Relaxed structures: InGa7P7As

One point defect at a time was put into InGa7P7As: Ga-on-P antisite (site 1 of 4); P-on-Ga antisite (site 3 of 4). The perfect cell has 32 atoms. Its lattice was held, and the atoms relaxed.

InGa7P7As (Cm), relaxed in r2SCAN:
{"group": "Cm", "cell": {"a": 7.821, "b": 15.651, "c": 5.535, "beta": 90.05}, "sites": [["As", "2a", 0.3861, 0.5, 0.766], ["Ga", "2a", 0.1299, 0, 0.4965], ["Ga", "4b", 0.125, 0.2496, 0.501], ["Ga", "4b", 0.3704, 0.1274, 0.9971], ["Ga", "4b", 0.3793, 0.3698, 0.007], ["In", "2a", 0.1203, 0.5, 0.4921], ["P", "2a", 0.3637, 0, 0.7648], ["P", "4b", 0.1231, 0.3672, 0.234], ["P", "4b", 0.1272, 0.126, 0.2558], ["P", "4b", 0.375, 0.2498, 0.7455]]}

InGa7P7As (Cm), relaxed in r2SCAN+D4:
{"group": "Cm", "cell": {"a": 7.794, "b": 15.591, "c": 5.51, "beta": 90.05}, "sites": [["As", "2a", 0.1139, 0, 0.2339], ["Ga", "2a", 0.37, 0.5, 0.5037], ["Ga", "4b", 0.1206, 0.1302, 0.9929], ["Ga", "4b", 0.1297, 0.3726, 0.0029], ["Ga", "4b", 0.375, 0.2504, 0.4988], ["In", "2a", 0.3798, 0, 0.5081], ["P", "2a", 0.1364, 0.5, 0.2351], ["P", "4b", 0.125, 0.2502, 0.2546], ["P", "4b", 0.3728, 0.374, 0.7441], ["P", "4b", 0.3769, 0.1329, 0.7663]]}

A neutral Ga-on-P antisite (site 1 of 4) in InGa7P7As (Cm), 32-atom cell, relaxed in r2SCAN:
32
Lattice="-3.9106 -7.8255 0.0016 -7.8191 0 -5.5317 7.8235 0 -5.5379" pbc="T T T"
As 0.867 -0.049 -9.825
P -2.952 -3.925 -9.63
Ga -4.93 -7.822 -8.291
Ga -4.875 -3.94 -8.29
Ga -0.971 -3.902 -8.319
In 2.955 -0.008 -8.275
P -0.99 -1.967 -6.964
P -4.899 -5.859 -6.934
P -8.797 -5.709 -6.813
P -0.955 -5.74 -6.847
P -4.835 -2.096 -6.824
P 2.93 -2.052 -6.808
Ga -2.942 -5.766 -5.577
Ga 4.837 -5.787 -5.563
Ga -6.811 -2.174 -5.571
Ga 0.931 -2.01 -5.586
Ga 1.026 -5.857 -5.543
Ga -6.813 -5.823 -5.529
Ga -2.87 -1.978 -5.528
Ga 4.889 -1.987 -5.464
P -6.798 -7.8 -4.28
As -3.028 -7.792 -4.257
P 1.021 -7.8 -4.185
P 1.023 -3.916 -4.164
P -6.799 -3.96 -4.074
P -2.906 -3.869 -4.103
Ga -4.976 -7.822 -2.812
Ga -0.891 -3.973 -2.838
In -0.987 -7.821 -2.692
Ga -4.856 -3.903 -2.723
P -4.894 -5.859 -1.428
Ga -1.024 -1.894 -1.351

A neutral Ga-on-P antisite (site 1 of 4) in InGa7P7As (Cm), 32-atom cell, relaxed in PBEsol:
32
Lattice="-3.9008 -7.8067 0.0016 -7.7993 0 -5.5144 7.8037 0 -5.5207" pbc="T T T"
As 0.879 -0.043 -9.777
P -2.947 -3.916 -9.597
Ga -4.917 -7.803 -8.262
Ga -4.872 -3.922 -8.261
Ga -0.969 -3.893 -8.296
In 2.955 -0.005 -8.236
P -4.894 -5.846 -6.915
P -0.988 -1.964 -6.944
P -8.775 -5.685 -6.792
P -0.947 -5.724 -6.821
P -4.824 -2.082 -6.799
P 2.927 -2.053 -6.786
Ga -2.941 -5.754 -5.572
Ga -6.801 -2.146 -5.551
Ga 0.928 -2.015 -5.573
Ga -6.797 -5.802 -5.509
Ga 1.027 -5.844 -5.522
Ga 4.828 -5.774 -5.543
Ga -2.862 -1.974 -5.512
Ga 4.876 -1.991 -5.448
P -6.78 -7.785 -4.261
As -3.011 -7.779 -4.246
P 1.022 -7.787 -4.177
P -6.782 -3.943 -4.06
P -2.912 -3.873 -4.105
P 1.015 -3.907 -4.149
Ga -4.955 -7.805 -2.805
Ga -0.913 -3.945 -2.84
In -0.976 -7.794 -2.678
Ga -4.843 -3.898 -2.719
P -4.879 -5.857 -1.423
Ga -1.013 -1.913 -1.353

A neutral Ga-on-P antisite (site 1 of 4) in InGa7P7As (Cm), 32-atom cell, relaxed in r2SCAN+D4:
32
Lattice="-3.8971 -7.7957 0.0015 -7.7921 0 -5.5073 7.7965 0 -5.5134" pbc="T T T"
As 0.864 -0.05 -9.782
P -2.942 -3.911 -9.588
Ga -4.913 -7.793 -8.253
Ga -4.86 -3.924 -8.254
Ga -0.968 -3.887 -8.284
In 2.944 -0.008 -8.237
P -4.882 -5.837 -6.904
P -0.986 -1.96 -6.935
P -8.766 -5.685 -6.781
P -0.952 -5.717 -6.815
P -4.818 -2.088 -6.793
P 2.92 -2.045 -6.776
Ga -2.933 -5.742 -5.553
Ga 0.926 -2.004 -5.562
Ga -6.789 -5.8 -5.505
Ga 1.023 -5.836 -5.519
Ga 4.82 -5.765 -5.539
Ga -6.789 -2.164 -5.549
Ga -2.859 -1.971 -5.504
Ga 4.872 -1.981 -5.44
P -6.775 -7.772 -4.26
As -3.016 -7.763 -4.239
P 1.017 -7.771 -4.167
P -6.775 -3.944 -4.055
P -2.896 -3.855 -4.084
P 1.019 -3.901 -4.146
Ga -4.957 -7.791 -2.799
Ga -0.89 -3.952 -2.825
In -0.983 -7.789 -2.677
Ga -4.838 -3.887 -2.713
P -4.877 -5.838 -1.423
Ga -1.021 -1.89 -1.347

A neutral P-on-Ga antisite (site 3 of 4) in InGa7P7As (Cm), 32-atom cell, relaxed in r2SCAN:
32
Lattice="-3.9106 -7.8255 0.0016 -7.8191 0 -5.5317 7.8235 0 -5.5379" pbc="T T T"
As 0.906 -0.004 -9.797
P -2.912 -3.902 -9.641
In -0.914 -7.784 -8.276
Ga -4.88 -3.936 -8.323
Ga -0.965 -3.902 -8.297
Ga -1.013 -0.002 -8.306
P -4.898 -5.863 -6.968
P -0.981 -1.963 -6.964
P 2.959 -5.701 -6.906
P -8.779 -5.791 -6.827
P -0.961 -5.736 -6.809
P -4.877 -2.12 -6.831
P 2.951 -2.001 -6.812
Ga -2.993 -5.768 -5.566
Ga 4.875 -5.761 -5.564
Ga -6.871 -2.076 -5.562
Ga -2.885 -2.019 -5.557
Ga 0.926 -2.044 -5.568
Ga -6.791 -5.814 -5.543
Ga 1.038 -5.817 -5.53
Ga 4.942 -2.005 -5.524
P -2.821 -0.008 -4.305
As -3.111 -7.823 -4.204
P 1.047 -7.824 -4.245
P -6.826 -3.93 -4.099
P -2.932 -3.897 -4.119
P 0.978 -3.921 -4.127
Ga -0.971 -3.972 -2.777
Ga -4.878 -3.84 -2.747
P -1.1 -0.003 -2.742
In 2.94 -0.04 -2.709
P -0.97 -2.116 -1.385

A neutral P-on-Ga antisite (site 3 of 4) in InGa7P7As (Cm), 32-atom cell, relaxed in PBEsol:
32
Lattice="-3.9008 -7.8067 0.0016 -7.7993 0 -5.5144 7.8037 0 -5.5207" pbc="T T T"
As 0.905 -0.005 -9.766
P -2.904 -3.894 -9.615
In -0.908 -7.769 -8.251
Ga -4.867 -3.925 -8.3
Ga -0.964 -3.897 -8.27
Ga -1.012 -0.002 -8.277
P -4.887 -5.848 -6.947
P 2.953 -5.712 -6.901
P -0.98 -1.959 -6.943
P -8.754 -5.769 -6.807
P -0.96 -5.728 -6.786
P -4.863 -2.114 -6.809
P 2.943 -2 -6.787
Ga 4.865 -5.748 -5.55
Ga -6.773 -5.797 -5.524
Ga -2.989 -5.754 -5.547
Ga 1.035 -5.81 -5.515
Ga -6.852 -2.072 -5.546
Ga -2.877 -2.009 -5.538
Ga 0.92 -2.037 -5.549
Ga 4.933 -1.999 -5.507
P -2.812 -0.003 -4.29
As -3.11 -7.802 -4.181
P 4.942 -0.001 -4.231
P -6.81 -3.92 -4.085
P -2.925 -3.885 -4.107
P 0.98 -3.915 -4.12
Ga -0.966 -3.958 -2.775
Ga -4.865 -3.833 -2.74
P -1.102 0 -2.712
In 2.931 -0.037 -2.697
P -0.964 -2.093 -1.39

A neutral P-on-Ga antisite (site 3 of 4) in InGa7P7As (Cm), 32-atom cell, relaxed in r2SCAN+D4:
32
Lattice="-3.8971 -7.7957 0.0015 -7.7921 0 -5.5073 7.7965 0 -5.5134" pbc="T T T"
As 0.9 -0.004 -9.758
P -2.897 -3.885 -9.599
Ga -4.861 -3.922 -8.29
Ga -0.96 -3.889 -8.257
Ga -1.01 -0.003 -8.27
In -0.913 -7.752 -8.244
P -4.879 -5.842 -6.939
P 2.958 -5.677 -6.88
P -0.975 -1.955 -6.934
P -8.745 -5.768 -6.797
P -0.96 -5.717 -6.773
P -4.86 -2.117 -6.801
P 2.939 -1.987 -6.776
Ga -6.764 -5.791 -5.52
Ga 1.04 -5.796 -5.511
Ga -2.988 -5.75 -5.534
Ga 4.862 -5.737 -5.54
Ga -6.846 -2.07 -5.539
Ga -2.874 -2.012 -5.537
Ga 0.919 -2.032 -5.536
Ga 4.93 -1.995 -5.504
P -2.816 -0.01 -4.295
As -3.116 -7.794 -4.165
P 1.042 -7.794 -4.229
P -6.801 -3.916 -4.079
P -2.922 -3.88 -4.1
P 0.978 -3.909 -4.112
Ga -0.965 -3.961 -2.771
Ga -4.86 -3.818 -2.733
P -1.115 -0.005 -2.716
In 2.93 -0.042 -2.695
P -0.96 -2.106 -1.389
